Relaxed structures: CaF2

Films of CaF2 with (010) faces were cut to different thicknesses. Each has the bulk's composition, and bare surfaces. The in-plane lattice was held at the bulk's, and all atoms relaxed.

CaF2 (Pmc21), relaxed in PBEsol (SIESTA):
{"group": "Pmc2_1", "cell": {"a": 3.475, "b": 4.111, "c": 5.91}, "sites": [["Ca", "2a", 0, 0.1458, 0.7018], ["F", "2a", 0, 0.3654, 0.3517], ["F", "2b", 0.5, 0.091, 0.9795]]}

The (010) surface of CaF2 (Pmc21), 4.2 Å film, relaxed in r2SCAN (VASP):
6
Lattice="5.9125 0 0 0 3.4759 0 0 0 16.0648" pbc="T T F"
F 0.636 0 6.542
F 3.262 1.738 7.4
Ca 4.776 0 7.717
Ca 1.82 0 8.348
F 0.306 1.738 8.665
F 3.592 0 9.523

The (010) surface of CaF2 (Pmc21), 4.2 Å film, relaxed in PBE (VASP):
6
Lattice="5.982 0 0 0 3.5392 0 0 0 16.0648" pbc="T T F"
F 0.612 0 6.543
F 3.341 1.77 7.368
Ca 4.823 0 7.728
Ca 1.832 0 8.336
F 0.35 1.77 8.696
F 3.603 0 9.521

The (010) surface of CaF2 (Pmc21), 4.2 Å film, relaxed in PBEsol (SIESTA):
6
Lattice="5.9094 0 0 0 3.4749 0 0 0 16.0648" pbc="T T F"
F 0.625 0 6.565
F 3.278 1.737 7.376
Ca 4.766 0 7.714
Ca 1.811 0 8.351
F 0.323 1.737 8.689
F 3.58 0 9.499

The (010) surface of CaF2 (Pmc21), 8.3 Å film, relaxed in r2SCAN (VASP):
12
Lattice="5.9125 0 0 0 3.4759 0 0 0 20.2287" pbc="T T F"
F 0.743 0 6.618
F 3.202 1.738 7.546
Ca 4.761 0 7.575
F 0.131 1.738 8.548
Ca 1.757 0 8.579
F 3.797 0 9.593
F 0.841 0 10.636
Ca 4.713 0 11.65
F 3.088 1.738 11.681
Ca 1.804 0 12.653
F 0.246 1.738 12.683
F 3.699 0 13.611

The (010) surface of CaF2 (Pmc21), 8.3 Å film, relaxed in PBE (VASP):
12
Lattice="5.982 0 0 0 3.5392 0 0 0 20.2287" pbc="T T F"
F 0.731 0 6.603
F 3.276 1.77 7.486
Ca 4.811 0 7.555
F 0.157 1.77 8.543
Ca 1.761 0 8.567
F 3.824 0 9.578
F 0.833 0 10.651
Ca 4.752 0 11.662
F 3.148 1.77 11.686
Ca 1.82 0 12.673
F 0.285 1.77 12.742
F 3.722 0 13.625

The (010) surface of CaF2 (Pmc21), 8.3 Å film, relaxed in PBEsol (SIESTA):
12
Lattice="5.9094 0 0 0 3.4749 0 0 0 20.2287" pbc="T T F"
F 0.733 0 6.66
F 3.22 1.737 7.538
Ca 4.759 0 7.598
Ca 1.752 0 8.595
F 0.136 1.737 8.58
F 3.783 0 9.591
F 0.828 0 10.638
Ca 4.707 0 11.633
F 3.091 1.737 11.649
Ca 1.804 0 12.63
F 0.265 1.737 12.69
F 3.687 0 13.569

The (010) surface of CaF2 (Pmc21), 12.5 Å film, relaxed in r2SCAN (VASP):
18
Lattice="5.9125 0 0 0 3.4759 0 0 0 24.3926" pbc="T T F"
F 0.728 0 6.634
Ca 4.742 0 7.577
F 3.186 1.738 7.557
Ca 1.74 0 8.602
F 0.104 1.738 8.57
F 3.787 0 9.6
F 0.911 0 10.667
Ca 4.751 0 11.613
F 3.116 1.738 11.834
F 0.159 1.738 12.559
Ca 1.795 0 12.779
F 3.867 0 13.725
F 0.831 0 14.793
Ca 4.696 0 15.791
F 3.06 1.738 15.823
Ca 1.786 0 16.816
F 0.23 1.738 16.836
F 3.684 0 17.759

The (010) surface of CaF2 (Pmc21), 12.5 Å film, relaxed in PBE (VASP):
18
Lattice="5.982 0 0 0 3.5392 0 0 0 24.3926" pbc="T T F"
F 0.721 0 6.606
Ca 4.798 0 7.546
F 3.264 1.77 7.489
F 0.131 1.77 8.549
Ca 1.75 0 8.577
F 3.821 0 9.578
F 0.909 0 10.659
Ca 4.797 0 11.609
F 3.145 1.77 11.838
F 0.154 1.77 12.555
Ca 1.806 0 12.784
F 3.9 0 13.733
F 0.83 0 14.815
Ca 4.741 0 15.816
F 3.122 1.77 15.843
Ca 1.807 0 16.847
F 0.273 1.77 16.904
F 3.712 0 17.787

The (010) surface of CaF2 (Pmc21), 12.5 Å film, relaxed in PBEsol (SIESTA):
18
Lattice="5.9094 0 0 0 3.4749 0 0 0 24.3926" pbc="T T F"
F 0.718 0 6.696
Ca 4.74 0 7.619
F 3.203 1.737 7.57
Ca 1.735 0 8.638
F 0.106 1.737 8.622
F 3.775 0 9.618
F 0.906 0 10.689
Ca 4.753 0 11.614
F 3.116 1.737 11.832
F 0.162 1.737 12.56
Ca 1.798 0 12.779
F 3.861 0 13.704
F 0.82 0 14.775
Ca 4.69 0 15.754
F 3.061 1.737 15.77
Ca 1.785 0 16.773
F 0.249 1.737 16.823
F 3.672 0 17.697

The (010) surface of CaF2 (Pmc21), 16.7 Å film, relaxed in r2SCAN (VASP):
24
Lattice="5.9125 0 0 0 3.4759 0 0 0 28.5566" pbc="T T F"
F 0.718 0 6.644
Ca 4.731 0 7.585
F 3.176 1.738 7.566
Ca 1.729 0 8.613
F 0.092 1.738 8.581
F 3.777 0 9.607
F 0.902 0 10.679
Ca 4.743 0 11.617
F 3.111 1.738 11.844
F 0.147 1.738 12.576
Ca 1.788 0 12.796
F 3.867 0 13.732
F 0.91 0 14.824
Ca 4.745 0 15.76
F 3.103 1.738 15.98
F 0.155 1.738 16.712
Ca 1.787 0 16.94
F 3.859 0 17.878
F 0.821 0 18.95
Ca 4.685 0 19.944
F 3.049 1.738 19.976
Ca 1.775 0 20.972
F 0.219 1.738 20.991
F 3.675 0 21.913

The (010) surface of CaF2 (Pmc21), 16.7 Å film, relaxed in PBE (VASP):
24
Lattice="5.982 0 0 0 3.5392 0 0 0 28.5566" pbc="T T F"
F 0.713 0 6.6
Ca 4.788 0 7.538
F 3.255 1.77 7.482
F 0.122 1.77 8.544
Ca 1.741 0 8.573
F 3.813 0 9.57
F 0.903 0 10.656
Ca 4.793 0 11.598
F 3.144 1.77 11.837
F 0.142 1.77 12.555
Ca 1.804 0 12.787
F 3.903 0 13.732
F 0.912 0 14.825
Ca 4.795 0 15.77
F 3.133 1.77 16.002
F 0.153 1.77 16.719
Ca 1.802 0 16.958
F 3.894 0 17.901
F 0.822 0 18.987
Ca 4.732 0 19.984
F 3.113 1.77 20.012
Ca 1.797 0 21.019
F 0.264 1.77 21.074
F 3.704 0 21.956

The (010) surface of CaF2 (Pmc21), 16.7 Å film, relaxed in PBEsol (SIESTA):
24
Lattice="5.9094 0 0 0 3.4749 0 0 0 28.5566" pbc="T T F"
F 0.707 0 6.724
Ca 4.728 0 7.645
F 3.192 1.737 7.596
Ca 1.724 0 8.667
F 0.094 1.737 8.651
F 3.764 0 9.643
F 0.898 0 10.719
Ca 4.745 0 11.636
F 3.112 1.737 11.862
F 0.148 1.737 12.598
Ca 1.793 0 12.815
F 3.861 0 13.732
F 0.907 0 14.825
Ca 4.748 0 15.741
F 3.103 1.737 15.959
F 0.158 1.737 16.695
Ca 1.791 0 16.921
F 3.852 0 17.838
F 0.809 0 18.913
Ca 4.678 0 19.89
F 3.049 1.737 19.906
Ca 1.773 0 20.912
F 0.237 1.737 20.96
F 3.662 0 21.833
